Relaxed structures: Ti2MoAl

In Ti2MoAl, every Al atom was replaced by Ni, Cu or Ru. Each began in the structure of Ti2MoAl, and the atoms and the lattice relaxed within its symmetry.

Ti2MoAl (Fm-3m), relaxed in LAK (VASP):
{"group": "Fm-3m", "cell": {"a": 6.412}, "sites": [["Al", "4b", 0, 0, 0.5], ["Mo", "4a", 0, 0, 0], ["Ti", "8c", 0.25, 0.25, 0.25]]}

Ti2MoAl (Fm-3m), relaxed in AM05 (SIESTA):
{"group": "Fm-3m", "cell": {"a": 6.293}, "sites": [["Al", "4b", 0, 0, 0.5], ["Mo", "4a", 0, 0, 0], ["Ti", "8c", 0.25, 0.25, 0.25]]}

Ti2MoNi (Fm-3m), relaxed in LAK (VASP):
{"group": "Fm-3m", "cell": {"a": 6.226}, "sites": [["Mo", "4a", 0, 0, 0], ["Ni", "4b", 0, 0, 0.5], ["Ti", "8c", 0.25, 0.25, 0.25]]}

Ti2MoNi (Fm-3m), relaxed in AM05 (SIESTA):
{"group": "Fm-3m", "cell": {"a": 6.077}, "sites": [["Mo", "4a", 0, 0, 0], ["Ni", "4b", 0, 0, 0.5], ["Ti", "8c", 0.25, 0.25, 0.25]]}

Ti2MoCu (Fm-3m), relaxed in LAK (VASP):
{"group": "Fm-3m", "cell": {"a": 6.298}, "sites": [["Cu", "4b", 0, 0, 0.5], ["Mo", "4a", 0, 0, 0], ["Ti", "8c", 0.25, 0.25, 0.25]]}

Ti2MoCu (Fm-3m), relaxed in AM05 (SIESTA):
{"group": "Fm-3m", "cell": {"a": 6.146}, "sites": [["Cu", "4b", 0, 0, 0.5], ["Mo", "4a", 0, 0, 0], ["Ti", "8c", 0.25, 0.25, 0.25]]}

Ti2MoRu (Fm-3m), relaxed in LAK (VASP):
{"group": "Fm-3m", "cell": {"a": 6.305}, "sites": [["Mo", "4a", 0, 0, 0], ["Ru", "4b", 0, 0, 0.5], ["Ti", "8c", 0.25, 0.25, 0.25]]}

Ti2MoRu (Fm-3m), relaxed in AM05 (SIESTA):
{"group": "Fm-3m", "cell": {"a": 6.171}, "sites": [["Mo", "4a", 0, 0, 0], ["Ru", "4b", 0, 0, 0.5], ["Ti", "8c", 0.25, 0.25, 0.25]]}

Ti2MoNi (Fm-3m), held on the lattice of Ti2MoAl, spin-polarized, relaxed in LAK (VASP):
{"group": "Fm-3m", "cell": {"a": 6.413}, "sites": [["Mo", "4a", 0, 0, 0], ["Ni", "4b", 0, 0, 0.5], ["Ti", "8c", 0.25, 0.25, 0.25]]}

Ti2MoNi (Fm-3m), held on the lattice of Ti2MoAl, spin-polarized, relaxed in AM05 (SIESTA):
{"group": "Fm-3m", "cell": {"a": 6.293}, "sites": [["Mo", "4a", 0, 0, 0], ["Ni", "4b", 0, 0, 0.5], ["Ti", "8c", 0.25, 0.25, 0.25]]}
